Relaxed structures: SrHfO3

In SrHfO3, one Hf atom in 8 was replaced by Zr or Bi. All runs used one cell of 40 atoms, in which the atoms and the lattice relaxed.

SrHfO3 (I4/mcm), relaxed in r2SCAN+rVV10:
{"group": "I4/mcm", "cell": {"a": 5.723, "c": 8.279}, "sites": [["Hf", "4c", 0, 0, 0], ["O", "4a", 0, 0, 0.25], ["O", "8h", 0.1947, 0.3053, 0], ["Sr", "4b", 0, 0.5, 0.25]]}

Zr substituting for Hf in SrHfO3 (I4/mcm), 1 in 8, relaxed in r2SCAN:
{"group": "I4/m", "cell": {"a": 8.127, "c": 16.604}, "sites": [["Hf", "2b", 0, 0, 0.5], ["Hf", "4c", 0, 0.5, 0], ["Hf", "4d", 0, 0.5, 0.25], ["Hf", "4e", 0, 0, 0.2503], ["O", "4e", 0, 0, 0.1256], ["O", "4e", 0, 0, 0.3751], ["O", "8g", 0, 0.5, 0.125], ["O", "8h", 0.0549, 0.25, 0.5], ["O", "8h", 0.0558, 0.251, 0], ["O", "16i", 0.0538, 0.75, 0.2502], ["Sr", "16i", 0.2497, 0.2498, 0.3748], ["Zr", "2a", 0, 0, 0]]}

Zr substituting for Hf in SrHfO3 (I4/mcm), 1 in 8, relaxed in PBEsol:
{"group": "I4/m", "cell": {"a": 8.085, "c": 16.556}, "sites": [["Hf", "2b", 0, 0, 0.5], ["Hf", "4c", 0, 0.5, 0], ["Hf", "4d", 0, 0.5, 0.25], ["Hf", "4e", 0, 0, 0.2502], ["O", "4e", 0, 0, 0.1255], ["O", "4e", 0, 0, 0.3751], ["O", "8g", 0, 0.5, 0.125], ["O", "8h", 0.0581, 0.25, 0.5], ["O", "8h", 0.0589, 0.2508, 0], ["O", "16i", 0.0573, 0.75, 0.2502], ["Sr", "16i", 0.2498, 0.2499, 0.3749], ["Zr", "2a", 0, 0, 0]]}

Zr substituting for Hf in SrHfO3 (I4/mcm), 1 in 8, relaxed in r2SCAN+rVV10:
{"group": "I4/m", "cell": {"a": 8.098, "c": 16.575}, "sites": [["Hf", "2b", 0, 0, 0.5], ["Hf", "4c", 0, 0.5, 0], ["Hf", "4d", 0, 0.5, 0.25], ["Hf", "4e", 0, 0, 0.2503], ["O", "4e", 0, 0, 0.1256], ["O", "4e", 0, 0, 0.3751], ["O", "8g", 0, 0.5, 0.125], ["O", "8h", 0.056, 0.25, 0.5], ["O", "8h", 0.057, 0.251, 0], ["O", "16i", 0.055, 0.75, 0.2502], ["Sr", "16i", 0.2497, 0.2498, 0.3748], ["Zr", "2a", 0, 0, 0]]}

Bi substituting for Hf in SrHfO3 (I4/mcm), 1 in 8, spin-polarized, relaxed in r2SCAN:
{"group": "I4/m", "cell": {"a": 8.159, "c": 16.714}, "sites": [["Bi", "2a", 0, 0, 0], ["Hf", "2b", 0, 0, 0.5], ["Hf", "4c", 0, 0.5, 0], ["Hf", "4d", 0, 0.5, 0.25], ["Hf", "4e", 0, 0, 0.2521], ["O", "4e", 0, 0, 0.1305], ["O", "4e", 0, 0, 0.376], ["O", "8g", 0, 0.5, 0.1252], ["O", "8h", 0.0578, 0.2499, 0.5], ["O", "8h", 0.0681, 0.2588, 0], ["O", "16i", 0.052, 0.7498, 0.2523], ["Sr", "16i", 0.2469, 0.2492, 0.3737]]}

Bi substituting for Hf in SrHfO3 (I4/mcm), 1 in 8, spin-polarized, relaxed in PBEsol (doubtful):
{"group": "I4/m", "cell": {"a": 8.12, "c": 16.672}, "sites": [["Bi", "2a", 0, 0, 0], ["Hf", "2b", 0, 0, 0.5], ["Hf", "4c", 0, 0.5, 0], ["Hf", "4d", 0, 0.5, 0.25], ["Hf", "4e", 0, 0, 0.2521], ["O", "4e", 0, 0, 0.1307], ["O", "4e", 0, 0, 0.3761], ["O", "8g", 0, 0.5, 0.1252], ["O", "8h", 0.0605, 0.2498, 0.5], ["O", "8h", 0.071, 0.2591, 0], ["O", "16i", 0.0554, 0.7497, 0.2524], ["Sr", "16i", 0.2464, 0.2492, 0.3736]]}

Bi substituting for Hf in SrHfO3 (I4/mcm), 1 in 8, spin-polarized, relaxed in r2SCAN+rVV10:
{"group": "I4/m", "cell": {"a": 8.13, "c": 16.684}, "sites": [["Bi", "2a", 0, 0, 0], ["Hf", "2b", 0, 0, 0.5], ["Hf", "4c", 0, 0.5, 0], ["Hf", "4d", 0, 0.5, 0.25], ["Hf", "4e", 0, 0, 0.2522], ["O", "4e", 0, 0, 0.1305], ["O", "4e", 0, 0, 0.376], ["O", "8g", 0, 0.5, 0.1252], ["O", "8h", 0.0588, 0.2499, 0.5], ["O", "8h", 0.0691, 0.2587, 0], ["O", "16i", 0.0532, 0.7498, 0.2522], ["Sr", "16i", 0.2469, 0.2494, 0.3737]]}
